Relaxed structures: La4HfAs5

In La4HfAs5, one As atom in 15 (next to 2 Hf and 4 La) was replaced by P, Zn or Sn. All runs used one cell of 30 atoms, in which the atoms and the lattice relaxed.

La4HfAs5 (I4), relaxed in HSE06:
{"group": "I4", "cell": {"a": 9.478, "c": 6.04}, "sites": [["As", "2a", 0, 0, 0.0067], ["As", "8c", 0.0942, 0.2794, 0.4993], ["Hf", "2a", 0, 0, 0.4903], ["La", "8c", 0.0953, 0.3002, 0.9996]]}

P substituting for As (next to 2 Hf and 4 La) in La4HfAs5 (I4), 1 in 15, relaxed in PBEsol:
{"group": "I4", "cell": {"a": 9.362, "c": 17.959}, "sites": [["As", "2a", 0, 0, 0.6635], ["As", "2a", 0, 0, 0.9921], ["As", "8c", 0.0934, 0.7189, 0.8334], ["As", "8c", 0.0945, 0.7209, 0.5004], ["As", "8c", 0.0949, 0.7208, 0.1671], ["Hf", "2a", 0, 0, 0.1782], ["Hf", "2a", 0, 0, 0.5072], ["Hf", "2a", 0, 0, 0.8364], ["La", "8c", 0.0941, 0.7031, 0.3335], ["La", "8c", 0.0943, 0.6998, 0.9998], ["La", "8c", 0.0946, 0.6987, 0.667], ["P", "2a", 0, 0, 0.3258]]}

P substituting for As (next to 2 Hf and 4 La) in La4HfAs5 (I4), 1 in 15, relaxed in r2SCAN:
{"group": "I4", "cell": {"a": 9.48, "c": 18.302}, "sites": [["As", "2a", 0, 0, 0.6622], ["As", "2a", 0, 0, 0.9891], ["As", "8c", 0.0927, 0.7195, 0.8334], ["As", "8c", 0.0935, 0.7222, 0.5006], ["As", "8c", 0.0942, 0.7214, 0.1669], ["Hf", "2a", 0, 0, 0.1798], ["Hf", "2a", 0, 0, 0.5138], ["Hf", "2a", 0, 0, 0.8398], ["La", "8c", 0.0949, 0.7031, 0.3332], ["La", "8c", 0.0953, 0.6998, 0.9996], ["La", "8c", 0.0958, 0.6985, 0.667], ["P", "2a", 0, 0, 0.3208]]}

P substituting for As (next to 2 Hf and 4 La) in La4HfAs5 (I4), 1 in 15, relaxed in HSE06:
{"group": "I4", "cell": {"a": 9.455, "c": 18.213}, "sites": [["As", "2a", 0, 0, 0.6629], ["As", "2a", 0, 0, 0.9907], ["As", "8c", 0.0931, 0.719, 0.8333], ["As", "8c", 0.094, 0.7216, 0.5005], ["As", "8c", 0.0946, 0.7208, 0.1669], ["Hf", "2a", 0, 0, 0.179], ["Hf", "2a", 0, 0, 0.5121], ["Hf", "2a", 0, 0, 0.839], ["La", "8c", 0.0946, 0.7032, 0.3331], ["La", "8c", 0.095, 0.6997, 0.9996], ["La", "8c", 0.0954, 0.6985, 0.6669], ["P", "2a", 0, 0, 0.3223]]}

P substituting for As (next to 2 Hf and 4 La) in La4HfAs5 (I4), 1 in 15, relaxed in HISS:
{"group": "I4", "cell": {"a": 9.456, "c": 18.251}, "sites": [["As", "2a", 0, 0, 0.6626], ["As", "2a", 0, 0, 0.9898], ["As", "8c", 0.0929, 0.7194, 0.8333], ["As", "8c", 0.0937, 0.7222, 0.5005], ["As", "8c", 0.0943, 0.7212, 0.1668], ["Hf", "2a", 0, 0, 0.1796], ["Hf", "2a", 0, 0, 0.5138], ["Hf", "2a", 0, 0, 0.8399], ["La", "8c", 0.0946, 0.7031, 0.333], ["La", "8c", 0.0951, 0.6997, 0.9996], ["La", "8c", 0.0956, 0.6984, 0.6669], ["P", "2a", 0, 0, 0.3212]]}

Zn substituting for As (next to 2 Hf and 4 La) in La4HfAs5 (I4), 1 in 15, relaxed in PBEsol:
{"group": "I4", "cell": {"a": 9.354, "c": 17.979}, "sites": [["As", "2a", 0, 0, 0.6666], ["As", "2a", 0, 0, 0.9975], ["As", "8c", 0.0928, 0.7183, 0.8344], ["As", "8c", 0.095, 0.7214, 0.5011], ["As", "8c", 0.095, 0.7202, 0.1673], ["Hf", "2a", 0, 0, 0.153], ["Hf", "2a", 0, 0, 0.514], ["Hf", "2a", 0, 0, 0.8374], ["La", "8c", 0.0951, 0.6976, 0.6677], ["La", "8c", 0.0953, 0.6976, 0.0014], ["La", "8c", 0.0976, 0.6967, 0.3347], ["Zn", "2a", 0, 0, 0.3128]]}

Zn substituting for As (next to 2 Hf and 4 La) in La4HfAs5 (I4), 1 in 15, relaxed in r2SCAN:
{"group": "I4", "cell": {"a": 9.48, "c": 18.255}, "sites": [["As", "2a", 0, 0, 0.6595], ["As", "2a", 0, 0, 0.9982], ["As", "8c", 0.0915, 0.7199, 0.8345], ["As", "8c", 0.0941, 0.7196, 0.167], ["As", "8c", 0.0946, 0.7209, 0.5003], ["Hf", "2a", 0, 0, 0.1596], ["Hf", "2a", 0, 0, 0.5086], ["Hf", "2a", 0, 0, 0.8448], ["La", "8c", 0.0956, 0.6995, 0.6671], ["La", "8c", 0.0958, 0.6982, 0.0014], ["La", "8c", 0.0979, 0.6977, 0.3343], ["Zn", "2a", 0, 0, 0.3188]]}

Zn substituting for As (next to 2 Hf and 4 La) in La4HfAs5 (I4), 1 in 15, relaxed in HSE06:
{"group": "I4", "cell": {"a": 9.459, "c": 18.164}, "sites": [["As", "2a", 0, 0, 0.6636], ["As", "2a", 0, 0, 0.9984], ["As", "8c", 0.0928, 0.719, 0.8342], ["As", "8c", 0.0945, 0.7196, 0.167], ["As", "8c", 0.0948, 0.7203, 0.5005], ["Hf", "2a", 0, 0, 0.1577], ["Hf", "2a", 0, 0, 0.5095], ["Hf", "2a", 0, 0, 0.8397], ["La", "8c", 0.0956, 0.6989, 0.667], ["La", "8c", 0.0958, 0.6983, 0.0012], ["La", "8c", 0.0984, 0.6952, 0.3342], ["Zn", "2a", 0, 0, 0.3231]]}

Zn substituting for As (next to 2 Hf and 4 La) in La4HfAs5 (I4), 1 in 15, relaxed in HISS:
{"group": "I4", "cell": {"a": 9.461, "c": 18.188}, "sites": [["As", "2a", 0, 0, 0.6615], ["As", "2a", 0, 0, 0.9983], ["As", "8c", 0.0924, 0.7197, 0.8343], ["As", "8c", 0.0942, 0.7198, 0.167], ["As", "8c", 0.0947, 0.7204, 0.5003], ["Hf", "2a", 0, 0, 0.1593], ["Hf", "2a", 0, 0, 0.5081], ["Hf", "2a", 0, 0, 0.8422], ["La", "8c", 0.0955, 0.6994, 0.6668], ["La", "8c", 0.0958, 0.6983, 0.0012], ["La", "8c", 0.0984, 0.6954, 0.3342], ["Zn", "2a", 0, 0, 0.3235]]}

Sn substituting for As (next to 2 Hf and 4 La) in La4HfAs5 (I4), 1 in 15, relaxed in PBEsol:
{"group": "I4/m", "cell": {"a": 9.423, "c": 17.955}, "sites": [["As", "4e", 0, 0, 0.335], ["As", "8h", 0.097, 0.722, 0.5], ["As", "16i", 0.0944, 0.7189, 0.1668], ["Hf", "2b", 0, 0, 0.5], ["Hf", "4e", 0, 0, 0.1683], ["La", "8h", 0.0975, 0.6899, 0], ["La", "16i", 0.0959, 0.7003, 0.3328], ["Sn", "2a", 0, 0, 0]]}

Sn substituting for As (next to 2 Hf and 4 La) in La4HfAs5 (I4), 1 in 15, relaxed in r2SCAN:
{"group": "I4/m", "cell": {"a": 9.554, "c": 18.221}, "sites": [["As", "4e", 0, 0, 0.3371], ["As", "8h", 0.0958, 0.7226, 0.5], ["As", "16i", 0.0935, 0.7197, 0.1668], ["Hf", "2b", 0, 0, 0.5], ["Hf", "4e", 0, 0, 0.1643], ["La", "8h", 0.0984, 0.6908, 0], ["La", "16i", 0.0966, 0.7011, 0.3329], ["Sn", "2a", 0, 0, 0]]}

Sn substituting for As (next to 2 Hf and 4 La) in La4HfAs5 (I4), 1 in 15, relaxed in HSE06:
{"group": "I4/m", "cell": {"a": 9.528, "c": 18.163}, "sites": [["As", "4e", 0, 0, 0.3363], ["As", "8h", 0.0961, 0.722, 0.5], ["As", "16i", 0.094, 0.719, 0.1668], ["Hf", "2b", 0, 0, 0.5], ["Hf", "4e", 0, 0, 0.1651], ["La", "8h", 0.0983, 0.6908, 0], ["La", "16i", 0.0963, 0.7008, 0.3328], ["Sn", "2a", 0, 0, 0]]}

Sn substituting for As (next to 2 Hf and 4 La) in La4HfAs5 (I4), 1 in 15, relaxed in HISS:
{"group": "I4/m", "cell": {"a": 9.531, "c": 18.182}, "sites": [["As", "4e", 0, 0, 0.337], ["As", "8h", 0.0959, 0.7224, 0.5], ["As", "16i", 0.0937, 0.7195, 0.1668], ["Hf", "2b", 0, 0, 0.5], ["Hf", "4e", 0, 0, 0.1638], ["La", "8h", 0.0983, 0.691, 0], ["La", "16i", 0.0964, 0.701, 0.3329], ["Sn", "2a", 0, 0, 0]]}
